Relaxed structures: CsPbBr3

Shear strain was applied to CsPbBr3 between [001] and [110]. The strain is the decrease of the right angle between them, in hundredths of a radian. Indices refer to the conventional cell of the ordered crystal (Pm-3m). Only the atoms relaxed in the strained cells.

CsPbBr3 (Pm-3m), +1.8% shear strain between [001] and [110], relaxed in PBEsol (Quantum ESPRESSO):
{"group": "C2/m", "cell": {"a": 8.313, "b": 8.312, "c": 5.878, "beta": 91.03}, "sites": [["Br", "2c", 0, 0, 0.5], ["Br", "4e", 0.25, 0.25, 0], ["Cs", "2d", 0, 0.5, 0.5], ["Pb", "2a", 0, 0, 0]]}

CsPbBr3 (Pm-3m), +3.6% shear strain between [001] and [110], relaxed in PBEsol (Quantum ESPRESSO):
{"group": "C2/m", "cell": {"a": 8.314, "b": 8.312, "c": 5.879, "beta": 92.06}, "sites": [["Br", "2c", 0, 0, 0.5], ["Br", "4e", 0.25, 0.25, 0], ["Cs", "2d", 0, 0.5, 0.5], ["Pb", "2a", 0, 0, 0]]}

CsPbBr3 (Pm-3m), +5.4% shear strain between [001] and [110], relaxed in PBEsol (Quantum ESPRESSO):
{"group": "C2/m", "cell": {"a": 8.315, "b": 8.312, "c": 5.88, "beta": 93.09}, "sites": [["Br", "2c", 0, 0, 0.5], ["Br", "4e", 0.25, 0.25, 0], ["Cs", "2d", 0, 0.5, 0.5], ["Pb", "2a", 0, 0, 0]]}
